Computed properties of BaMnS3 (P63/mmc)

BaMnS3 was modelled from SrMnS3 (P63mc; itself made from BaMnO3 by substitution) by replacing Sr by Ba.

How was it computed?
Structure relaxed by PBE in the program VASP. Also run on that structure: r2SCAN (VASP). Relaxed separately: the machine-learned potential MACE-MPA-0.

Computing times, on virtual CPUs of a shared server
Method | k-points | One run
PBE (VASP) | 6×6×6 | 5.8 min on 2 CPUs
r2SCAN (VASP) | 6×6×6 | 6.6 min on 4 CPUs
MACE-MPA-0 | n/a | under 1 s on 1 CPU
One run is the wall time to compute the 10-atom cell from scratch, at fixed geometry with those k-points, plus any analysis of its bands, orbitals and charges, which differs between methods.

The density of states is a broadened average over interpolated bands, and can be 20% or more from the value at the Fermi level itself. The orbitals' densities at the program's own Fermi level add up to more than the PBE density of states. Two such values in three are over 10% too low, and some by half. The formation energy's elemental references include antiferromagnetic fcc Mn and the S8 molecule. The spins were started parallel, and another order may lie lower.

Where are the atoms?
Hexagonal, P63/mmc (No. 194), with a = 6.733 Å, c = 5.717 Å
S 6h (0.1596, 0.3191, 1/4)
Mn 2a (0, 0, 0)
Ba 2d (2/3, 1/3, 1/4)

What does the calculation predict?
Property | Method and value
Formation energy (eV/atom) | PBE gives −1.189, MACE-MPA-0 gives −1.212
Spin moment per atom (μB) | PBE gives 0.59, r2SCAN gives 0.60
Volume per atom (Å³) | PBE gives 22.45, MACE-MPA-0 gives 22.07
Bulk modulus (GPa) | MACE-MPA-0 gives 46
Density of states at E_F (states/eV per atom) | PBE gives 0.16, r2SCAN gives 0.04

It has no band gap in PBE, and the states at the Fermi level are mainly S p and Mn d.

What is known of its stability?
At 0 K, MACE-MPA-0 finds a vibration that is very soft or unstable.